SrFeNiO4 (Cm)

The starting structure is that of BaFe2O4 (Cmc21), with the Fe on one of its sites replaced by Ni, and Ba replaced by Sr.

VASP relaxed the atoms and the lattice in PBE+U, with PBE PAW potentials (O, Fe_pv, Ni_pv, Sr_sv), a 520 eV cutoff, Gaussian smearing of 0.05 eV, U = 5.3 eV on Fe d, U = 6.2 eV on Ni d and 3×3×4 k-points along the computed cell's own vectors. r2SCAN was run once at that geometry, with no U, from the same starting spins. The spins are collinear and spin–orbit coupling is left out, so no moment has an orbital part. An atom's moment is the part within a sphere round it, so the atoms' moments needn't add up to the cell's. In a test, such moments on V to Ni lay typically 0.2 to 0.4 μB from measured ordered moments. In a test, a search of spin orders like the one below ended with antiparallel spins for three in four known antiferromagnets, and with parallel ones for seven in eight ferromagnets.

Computing times, on virtual CPUs of a shared Intel Xeon server
Method | k-points | Work | Runs | Total CPU time
PBE+U (VASP) | 3×3×4 | 1 cell of 28 atoms, relaxed | 18 | 26 h
r2SCAN (VASP) | 3×3×4 | 1 cell of 28 atoms, fixed geometry | 1 | 4.2 h
A total includes any relaxation, mostly from another method's geometry, and further runs for band edges, spin states, other properties or references, whose cells and meshes can differ.

The relaxed crystal lies within 0.1 Å of the higher symmetry Cmc21. In a test of crystals so near a higher symmetry, about one in twenty had stopped over 1 meV per atom short of its minimum. The PBE+U formation energy is against the pure elements, each relaxed by the same method but with no U on Fe or Ni. It includes the fitted corrections of Wang et al. (2021) that the Materials Project uses: −0.687 eV for each O, −2.256 eV for each Fe and −2.541 eV for each Ni. In a test on known compounds, such values lay typically 0.05 eV per atom from measured enthalpies, and over 0.18 in one case of ten. It doesn't show whether the crystal is stable against other compounds.

Property | Method and value
Net spin moment of the 28-atom cell | PBE+U gives 0.00 μB, r2SCAN gives 0.00 μB
Formation energy | PBE+U gives −1.845 eV/atom
Volume | PBE+U gives 14.46 Å³ per atom

In PBE+U the state given has antiparallel spins that cancel, and a gap at the computed k-points. Its spins started with sizes of 5 μB on Fe and 1 μB on Ni. The crystal was first relaxed from a start with parallel spins, and two other patterns of signs were then tried at that geometry. The lower lay 184 meV per atom of Fe or Ni below the first state, so it was relaxed in its turn and is the one given. The first had parallel spins, with a net moment of 32.00 μB for this cell. An order that wasn't tried may lie lower. The relaxation kept the symmetry of the atoms and their starting spins. Any distortions of under 0.02 Å were then averaged out. The crystal started in the space group Cmc21 and ended in Cm. That change may belong to this one state at 0 K, and need not be seen in a sample.

The crystal is monoclinic (Cm). Its 28-atom cell in JSON:
{"lattice_angstrom": [[4.0707, -9.41, 0.0088], [4.0707, 9.41, -0.0088], [0.0, -0.0049, 5.2831]], "species": ["O", "O", "O", "O", "O", "O", "O", "O", "O", "O", "O", "O", "O", "O", "O", "O", "Fe", "Fe", "Fe", "Fe", "Ni", "Ni", "Ni", "Ni", "Sr", "Sr", "Sr", "Sr"], "fractional": [[0.2792, 0.7208, 0.8705], [0.7218, 0.2782, 0.3716], [0.4455, 0.5545, 0.7576], [0.5561, 0.4439, 0.2506], [0.4961, 0.0828, 0.9046], [0.5046, 0.9179, 0.4036], [0.9172, 0.5039, 0.9046], [0.0821, 0.4954, 0.4036], [0.3247, 0.0665, 0.3902], [0.6752, 0.9336, 0.8855], [0.9335, 0.6753, 0.3902], [0.0664, 0.3248, 0.8855], [0.1762, 0.2621, 0.3824], [0.8257, 0.7414, 0.8825], [0.7379, 0.8238, 0.3824], [0.2586, 0.1743, 0.8825], [0.317, 0.2275, 0.2276], [0.683, 0.7731, 0.7291], [0.7725, 0.683, 0.2276], [0.2269, 0.317, 0.7291], [0.4994, 0.0794, 0.2532], [0.5016, 0.9215, 0.7531], [0.9206, 0.5006, 0.2532], [0.0785, 0.4984, 0.7531], [0.6232, 0.3768, 0.7152], [0.3762, 0.6238, 0.2158], [0.1359, 0.8641, 0.7617], [0.8642, 0.1358, 0.2634]]}

Spin moments in μB, in the same order of atoms:
PBE+U: 0.00 0.00 0.00 0.00 0.04 −0.02 −0.04 0.02 0.28 −0.05 −0.28 0.05 0.00 −0.01 0.00 0.01 4.14 4.10 −4.14 −4.10 2.02 −1.99 −2.02 1.99 0.00 0.00 0.00 0.00
r2SCAN: 0.00 0.00 0.00 0.00 0.04 −0.02 −0.04 0.02 0.35 −0.04 −0.35 0.04 0.00 −0.01 0.00 0.01 3.86 3.81 −3.86 −3.81 1.80 −1.75 −1.80 1.75 0.00 0.00 0.00 0.00